Relaxed structures: InCl

A uniaxial stress strained InCl along [010]. Positive strain is tensile. The atoms and the rest of the lattice relaxed, so that the only stress is the imposed one.

InCl (Cmcm), -2.4% uniaxial strain along [010], relaxed in PBEsol (VASP):
{"group": "Cmcm", "cell": {"a": 4.266, "b": 11.606, "c": 4.406}, "sites": [["Cl", "4c", 0, 0.1516, 0.25], ["In", "4c", 0, 0.3935, 0.25]]}

InCl (Cmcm), -1.2% uniaxial strain along [010], relaxed in PBEsol (VASP):
{"group": "Cmcm", "cell": {"a": 4.254, "b": 11.749, "c": 4.386}, "sites": [["Cl", "4c", 0, 0.1532, 0.25], ["In", "4c", 0, 0.393, 0.25]]}

InCl (Cmcm), +1.2% uniaxial strain along [010], relaxed in PBEsol (VASP):
{"group": "Cmcm", "cell": {"a": 4.236, "b": 12.034, "c": 4.347}, "sites": [["Cl", "4c", 0, 0.1562, 0.25], ["In", "4c", 0, 0.3921, 0.25]]}

InCl (Cmcm), +2.4% uniaxial strain along [010], relaxed in PBEsol (VASP):
{"group": "Cmcm", "cell": {"a": 4.228, "b": 12.177, "c": 4.329}, "sites": [["Cl", "4c", 0, 0.1577, 0.25], ["In", "4c", 0, 0.3916, 0.25]]}

InCl (Cmcm), +2.4% uniaxial strain along [010], other dimensions held, relaxed in PBEsol (VASP):
{"group": "Cmcm", "cell": {"a": 4.244, "b": 12.177, "c": 4.366}, "sites": [["Cl", "4c", 0, 0.1573, 0.25], ["In", "4c", 0, 0.3908, 0.25]]}
